Relaxed structures: TaRu2Pt

One point defect at a time was put into TaRu2Pt: Ta-on-Pt antisite; C interstitial. The perfect cell has 32 atoms. Its lattice was held, and the atoms relaxed.

TaRu2Pt (P4/mmm), relaxed in r2SCAN:
{"group": "P4/mmm", "cell": {"a": 3.914, "c": 3.852}, "sites": [["Pt", "1c", 0.5, 0.5, 0], ["Ru", "2e", 0, 0.5, 0.5], ["Ta", "1a", 0, 0, 0]]}

TaRu2Pt (P4/mmm), relaxed in PBEsol:
{"group": "P4/mmm", "cell": {"a": 3.897, "c": 3.831}, "sites": [["Pt", "1c", 0.5, 0.5, 0], ["Ru", "2e", 0, 0.5, 0.5], ["Ta", "1a", 0, 0, 0]]}

A neutral Ta-on-Pt antisite in TaRu2Pt (P4/mmm), 32-atom cell, relaxed in r2SCAN:
{"group": "I4/mmm", "cell": {"a": 7.828, "c": 15.409}, "sites": [["Pt", "2a", 0, 0, 0], ["Pt", "4c", 0, 0.5, 0], ["Pt", "4d", 0, 0.5, 0.25], ["Pt", "4e", 0, 0, 0.2529], ["Ru", "16n", 0, 0.2495, 0.1263], ["Ru", "16n", 0, 0.2513, 0.3772], ["Ta", "2b", 0, 0, 0.5], ["Ta", "8f", 0.25, 0.25, 0.25], ["Ta", "8h", 0.2407, 0.2407, 0]]}

A neutral Ta-on-Pt antisite in TaRu2Pt (P4/mmm), 32-atom cell, relaxed in PBEsol:
{"group": "I4/mmm", "cell": {"a": 7.794, "c": 15.326}, "sites": [["Pt", "2b", 0, 0, 0.5], ["Pt", "4c", 0, 0.5, 0], ["Pt", "4d", 0, 0.5, 0.25], ["Pt", "4e", 0, 0, 0.2473], ["Ru", "16n", 0, 0.2496, 0.3737], ["Ru", "16n", 0, 0.2512, 0.123], ["Ta", "2a", 0, 0, 0], ["Ta", "8f", 0.25, 0.25, 0.25], ["Ta", "8h", 0.2412, 0.2412, 0.5]]}

A neutral C interstitial in TaRu2Pt (P4/mmm), 32-atom cell, relaxed in r2SCAN:
{"group": "I4/mmm", "cell": {"a": 7.828, "c": 15.409}, "sites": [["C", "2b", 0, 0, 0.5], ["Pt", "4e", 0, 0, 0.125], ["Pt", "4e", 0, 0, 0.3684], ["Pt", "8g", 0, 0.5, 0.1244], ["Ru", "8i", 0, 0.2483, 0], ["Ru", "8j", 0, 0.2556, 0.5], ["Ru", "16n", 0, 0.2511, 0.25], ["Ta", "16m", 0.2453, 0.2453, 0.1271]]}

A neutral C interstitial in TaRu2Pt (P4/mmm), 32-atom cell, relaxed in PBEsol:
{"group": "I4/mmm", "cell": {"a": 7.794, "c": 15.326}, "sites": [["C", "2a", 0, 0, 0], ["Pt", "4e", 0, 0, 0.1318], ["Pt", "4e", 0, 0, 0.375], ["Pt", "8g", 0, 0.5, 0.1245], ["Ru", "8i", 0, 0.256, 0], ["Ru", "8j", 0, 0.2483, 0.5], ["Ru", "16n", 0, 0.2512, 0.25], ["Ta", "16m", 0.2456, 0.2456, 0.3731]]}
